Computed properties of KNa5H4F2 (Cmmm)

KNa5H4F2 was built from K3H2F (I4/mmm) by replacing 83.3% of the K by Na in an ordered pattern.

We optimised the atoms and lattice with plane-wave r2SCAN in our DFT code, keeping the symmetry. We then ran the hybrid HSE06 (VASP) on the result. For comparison we relaxed it with PBEsol (our DFT code).

Computing times, on virtual CPUs of a shared AMD EPYC server
Method | k-points | One run
r2SCAN (our DFT code) | 5×5×5 | 34 s on 1 CPU
PBEsol (our DFT code) | 5×5×5 | 28 s on 1 CPU
r2SCAN+D4 (our DFT code) | 5×5×5 | 18 s on 1 CPU
MS0 (VASP) | 5×5×5 | not given
HSE06 (VASP) | 3×3×3 | not given
One run is the wall time to compute the 12-atom cell from scratch, at fixed geometry with those k-points, plus any analysis of its bands, orbitals and charges, which differs between methods. Semilocal runs correct the energies, forces and stresses of HSE06 (VASP) for a coarse k-mesh, and a single run's time leaves them out.

The HSE06 k-mesh is coarse, which can put its gap about 0.05 eV off.

The crystal is orthorhombic (Cmmm). Its primitive cell in extended XYZ format, in Å:
12
Lattice="-3.493 3.493 0 -3.5002 -3.5002 0 -1.7501 -1.7501 7.2227" pbc="T T T"
H -3.5 -3.5 2.339
H -3.497 -0.004 2.572
H -5.247 -1.754 4.651
H -1.75 -1.75 4.884
F -1.75 -1.75 0
F -1.746 1.746 0
Na 0 0 0
Na -3.5 -3.5 4.813
Na -3.497 -0.004 4.839
Na -5.247 -1.754 2.384
Na -1.75 -1.75 2.41
K -3.497 -0.004 0

At 0 K, r2SCAN finds no imaginary vibration at the zone centre. Its r2SCAN energy of mixing from K3H2F and Na3H2F in the I4/mmm structure is +33 meV/atom.

Property | Method and value
Band gap (eV) | r2SCAN gives 4.57, HSE06 gives 5.11, PBEsol gives 3.84
Formation energy (eV/atom) | r2SCAN gives −1.134, PBEsol gives −1.015
Volume per atom (Å³) | r2SCAN gives 14.72, PBEsol gives 14.70
Mean static permittivity | r2SCAN gives 10.8, PBEsol gives 11.5
Bulk modulus (GPa) | PBEsol gives 29
Harmonic-mean electron mass (m_e) | r2SCAN gives 1.057, HSE06 gives 1.004, PBEsol gives 1.090

In r2SCAN the gap is indirect; the valence edge is mainly H s; the conduction edge is mainly Na s.